Relaxed structures: CuAu2AgIn

In CuAu2AgIn, every Ag atom was replaced by Ni, Pd or Bi. Each began in the structure of CuAu2AgIn, and the atoms and the lattice relaxed within its symmetry.

CuAu2AgIn (P3m1), relaxed in PBEsol (our DFT code):
{"group": "P3m1", "cell": {"a": 4.388, "c": 5.475}, "sites": [["Ag", "1a", 0, 0, 0.3803], ["Au", "1b", "1/3", "2/3", 0.9386], ["Au", "1c", "2/3", "1/3", 0.1566], ["Cu", "1a", 0, 0, 0.8763], ["In", "1c", "2/3", "1/3", 0.6482]]}

CuAu2AgIn (P3m1), relaxed in BEEF-vdW (VASP):
{"group": "P3m1", "cell": {"a": 4.53, "c": 5.666}, "sites": [["Ag", "1a", 0, 0, 0.3836], ["Au", "1b", "1/3", "2/3", 0.929], ["Au", "1c", "2/3", "1/3", 0.1579], ["Cu", "1a", 0, 0, 0.8805], ["In", "1c", "2/3", "1/3", 0.649]]}

CuAu2AgIn (P3m1), relaxed in HSE06 (our DFT code):
{"group": "P3m1", "cell": {"a": 4.471, "c": 5.502}, "sites": [["Ag", "1a", 0, 0, 0.3828], ["Au", "1b", "1/3", "2/3", 0.9289], ["Au", "1c", "2/3", "1/3", 0.156], ["Cu", "1a", 0, 0, 0.882], ["In", "1c", "2/3", "1/3", 0.6502]]}

CuAu2AgIn (P3m1), relaxed in LDA (SIESTA):
{"group": "P3m1", "cell": {"a": 4.36, "c": 5.43}, "sites": [["Ag", "1a", 0, 0, 0.3774], ["Au", "1b", "1/3", "2/3", 0.9413], ["Au", "1c", "2/3", "1/3", 0.156], ["Cu", "1a", 0, 0, 0.8785], ["In", "1c", "2/3", "1/3", 0.6469]]}

CuAu2NiIn (P3m1), unstable to distortion according to a learned potential, relaxed in BEEF-vdW (VASP):
{"group": "P3m1", "cell": {"a": 4.377, "c": 5.594}, "sites": [["Au", "1b", "1/3", "2/3", 0.9623], ["Au", "1c", "2/3", "1/3", 0.1709], ["Cu", "1a", 0, 0, 0.8476], ["In", "1c", "2/3", "1/3", 0.6438], ["Ni", "1a", 0, 0, 0.3755]]}

CuAu2NiIn (P3m1), unstable to distortion according to a learned potential, relaxed in r2SCAN (our DFT code):
{"group": "P3m1", "cell": {"a": 4.275, "c": 5.478}, "sites": [["Au", "1b", "1/3", "2/3", 0.9638], ["Au", "1c", "2/3", "1/3", 0.1748], ["Cu", "1a", 0, 0, 0.8426], ["In", "1c", "2/3", "1/3", 0.6474], ["Ni", "1a", 0, 0, 0.3714]]}

CuAu2NiIn (P3m1), unstable to distortion according to a learned potential, relaxed in LDA (SIESTA):
{"group": "P3m1", "cell": {"a": 4.231, "c": 5.369}, "sites": [["Au", "1b", "1/3", "2/3", 0.9689], ["Au", "1c", "2/3", "1/3", 0.1725], ["Cu", "1a", 0, 0, 0.8513], ["In", "1c", "2/3", "1/3", 0.648], ["Ni", "1a", 0, 0, 0.3593]]}

CuAu2PdIn (P3m1), unstable to distortion according to a learned potential, relaxed in BEEF-vdW (VASP) (doubtful: this method may have relaxed the cell to another structure than the given one):
{"group": "P3m1", "cell": {"a": 4.451, "c": 5.624}, "sites": [["Au", "1b", "1/3", "2/3", 0.8557], ["Au", "1c", "2/3", "1/3", 0.1371], ["Cu", "1a", 0, 0, 0.9521], ["In", "1c", "2/3", "1/3", 0.6226], ["Pd", "1a", 0, 0, 0.4324]]}

CuAu2PdIn (P3m1), unstable to distortion according to a learned potential, relaxed in r2SCAN (our DFT code) (doubtful: this method may have relaxed the cell to another structure than the given one):
{"group": "P3m1", "cell": {"a": 4.349, "c": 5.499}, "sites": [["Au", "1b", "1/3", "2/3", 0.8539], ["Au", "1c", "2/3", "1/3", 0.1362], ["Cu", "1a", 0, 0, 0.9557], ["In", "1c", "2/3", "1/3", 0.6221], ["Pd", "1a", 0, 0, 0.4321]]}

CuAu2PdIn (P3m1), unstable to distortion according to a learned potential, relaxed in LDA (SIESTA):
{"group": "P3m1", "cell": {"a": 4.303, "c": 5.408}, "sites": [["Au", "1b", "1/3", "2/3", 0.9365], ["Au", "1c", "2/3", "1/3", 0.1495], ["Cu", "1a", 0, 0, 0.8883], ["In", "1c", "2/3", "1/3", 0.6349], ["Pd", "1a", 0, 0, 0.3909]]}

CuAu2BiIn (P3m1), unstable to distortion according to a learned potential, relaxed in PBEsol (our DFT code):
{"group": "P3m1", "cell": {"a": 4.519, "c": 5.819}, "sites": [["Au", "1b", "1/3", "2/3", 0.9282], ["Au", "1c", "2/3", "1/3", 0.1705], ["Bi", "1a", 0, 0, 0.3557], ["Cu", "1a", 0, 0, 0.8546], ["In", "1c", "2/3", "1/3", 0.6911]]}

CuAu2BiIn (P3m1), unstable to distortion according to a learned potential, relaxed in BEEF-vdW (VASP):
{"group": "P3m1", "cell": {"a": 4.665, "c": 6.005}, "sites": [["Au", "1b", "1/3", "2/3", 0.9276], ["Au", "1c", "2/3", "1/3", 0.1741], ["Bi", "1a", 0, 0, 0.3527], ["Cu", "1a", 0, 0, 0.8533], ["In", "1c", "2/3", "1/3", 0.6923]]}

CuAu2BiIn (P3m1), unstable to distortion according to a learned potential, relaxed in r2SCAN (our DFT code):
{"group": "P3m1", "cell": {"a": 4.571, "c": 5.832}, "sites": [["Au", "1b", "1/3", "2/3", 0.9201], ["Au", "1c", "2/3", "1/3", 0.1784], ["Bi", "1a", 0, 0, 0.3551], ["Cu", "1a", 0, 0, 0.8508], ["In", "1c", "2/3", "1/3", 0.6957]]}

CuAu2BiIn (P3m1), unstable to distortion according to a learned potential, relaxed in HSE06 (our DFT code):
{"group": "P3m1", "cell": {"a": 4.598, "c": 5.78}, "sites": [["Au", "1b", "1/3", "2/3", 0.9213], ["Au", "1c", "2/3", "1/3", 0.1709], ["Bi", "1a", 0, 0, 0.3585], ["Cu", "1a", 0, 0, 0.8622], ["In", "1c", "2/3", "1/3", 0.6872]]}

CuAu2BiIn (P3m1), unstable to distortion according to a learned potential, relaxed in LDA (SIESTA):
{"group": "P3m1", "cell": {"a": 4.486, "c": 5.775}, "sites": [["Au", "1b", "1/3", "2/3", 0.9231], ["Au", "1c", "2/3", "1/3", 0.1566], ["Bi", "1a", 0, 0, 0.3642], ["Cu", "1a", 0, 0, 0.8767], ["In", "1c", "2/3", "1/3", 0.6794]]}

CuAu2NiIn (P3m1), held on the lattice of CuAu2AgIn, relaxed in PBEsol (our DFT code):
{"group": "P3m1", "cell": {"a": 4.388, "c": 5.475}, "sites": [["Au", "1b", "1/3", "2/3", 0.973], ["Au", "1c", "2/3", "1/3", 0.169], ["Cu", "1a", 0, 0, 0.8528], ["In", "1c", "2/3", "1/3", 0.648], ["Ni", "1a", 0, 0, 0.3571]]}

CuAu2NiIn (P3m1), held on the lattice of CuAu2AgIn, relaxed in BEEF-vdW (VASP):
{"group": "P3m1", "cell": {"a": 4.53, "c": 5.665}, "sites": [["Au", "1b", "1/3", "2/3", 0.9652], ["Au", "1c", "2/3", "1/3", 0.1652], ["Cu", "1a", 0, 0, 0.8535], ["In", "1c", "2/3", "1/3", 0.642], ["Ni", "1a", 0, 0, 0.3742]]}

CuAu2NiIn (P3m1), held on the lattice of CuAu2AgIn, relaxed in r2SCAN (our DFT code):
{"group": "P3m1", "cell": {"a": 4.423, "c": 5.525}, "sites": [["Au", "1b", "1/3", "2/3", 0.9667], ["Au", "1c", "2/3", "1/3", 0.1701], ["Cu", "1a", 0, 0, 0.8477], ["In", "1c", "2/3", "1/3", 0.6474], ["Ni", "1a", 0, 0, 0.3681]]}

CuAu2NiIn (P3m1), held on the lattice of CuAu2AgIn, relaxed in LDA (SIESTA):
{"group": "P3m1", "cell": {"a": 4.36, "c": 5.43}, "sites": [["Au", "1b", "1/3", "2/3", 0.9746], ["Au", "1c", "2/3", "1/3", 0.169], ["Cu", "1a", 0, 0, 0.8596], ["In", "1c", "2/3", "1/3", 0.6488], ["Ni", "1a", 0, 0, 0.348]]}
